Relaxed structures: SnGeSTe

Biaxial strain was applied to SnGeSTe in the (0001) plane. Positive strain is tensile. The atoms and the rest of the lattice relaxed, so that the only stress is the imposed one.

SnGeSTe (R3m), +0.8% biaxial strain in the (0001) plane, relaxed in PBEsol (Quantum ESPRESSO):
{"group": "R3m", "cell": {"a": 4.141, "c": 20.33}, "sites": [["Ge", "3a", 0, 0, 0.4972], ["S", "3a", 0, 0, 0.7485], ["Sn", "3a", 0, 0, 0.0149], ["Te", "3a", 0, 0, 0.2395]]}

SnGeSTe (R3m), +0.8% biaxial strain in the (0001) plane, relaxed in r2SCAN (VASP):
{"group": "R3m", "cell": {"a": 4.165, "c": 21.608}, "sites": [["Ge", "3a", 0, 0, 0.5022], ["S", "3a", 0, 0, 0.7434], ["Sn", "3a", 0, 0, 0.0171], ["Te", "3a", 0, 0, 0.2373]]}

SnGeSTe (R3m), +1.6% biaxial strain in the (0001) plane, relaxed in PBEsol (Quantum ESPRESSO):
{"group": "R3m", "cell": {"a": 4.174, "c": 20.152}, "sites": [["Ge", "3a", 0, 0, 0.503], ["S", "3a", 0, 0, 0.2515], ["Sn", "3a", 0, 0, 0.985], ["Te", "3a", 0, 0, 0.7605]]}

SnGeSTe (R3m), +1.6% biaxial strain in the (0001) plane, relaxed in r2SCAN (VASP):
{"group": "R3m", "cell": {"a": 4.198, "c": 21.376}, "sites": [["Ge", "3a", 0, 0, 0.4979], ["S", "3a", 0, 0, 0.2566], ["Sn", "3a", 0, 0, 0.9829], ["Te", "3a", 0, 0, 0.7626]]}

SnGeSTe (R3m), +2.4% biaxial strain in the (0001) plane, relaxed in PBEsol (Quantum ESPRESSO):
{"group": "R3m", "cell": {"a": 4.207, "c": 19.974}, "sites": [["Ge", "3a", 0, 0, 0.5031], ["S", "3a", 0, 0, 0.2516], ["Sn", "3a", 0, 0, 0.9849], ["Te", "3a", 0, 0, 0.7604]]}

SnGeSTe (R3m), +2.4% biaxial strain in the (0001) plane, relaxed in r2SCAN (VASP):
{"group": "R3m", "cell": {"a": 4.231, "c": 21.158}, "sites": [["Ge", "3a", 0, 0, 0.4981], ["S", "3a", 0, 0, 0.2566], ["Sn", "3a", 0, 0, 0.9828], ["Te", "3a", 0, 0, 0.7625]]}

SnGeSTe (R3m), +2.4% biaxial strain in the (0001) plane, other dimensions held, relaxed in PBEsol (Quantum ESPRESSO):
{"group": "R3m", "cell": {"a": 4.207, "c": 20.509}, "sites": [["Ge", "3a", 0, 0, 0.5017], ["S", "3a", 0, 0, 0.2529], ["Sn", "3a", 0, 0, 0.9842], ["Te", "3a", 0, 0, 0.7612]]}

SnGeSTe (R3m), +2.4% biaxial strain in the (0001) plane, other dimensions held, relaxed in r2SCAN (VASP):
{"group": "R3m", "cell": {"a": 4.231, "c": 21.883}, "sites": [["Ge", "3a", 0, 0, 0.4966], ["S", "3a", 0, 0, 0.258], ["Sn", "3a", 0, 0, 0.9819], ["Te", "3a", 0, 0, 0.7635]]}
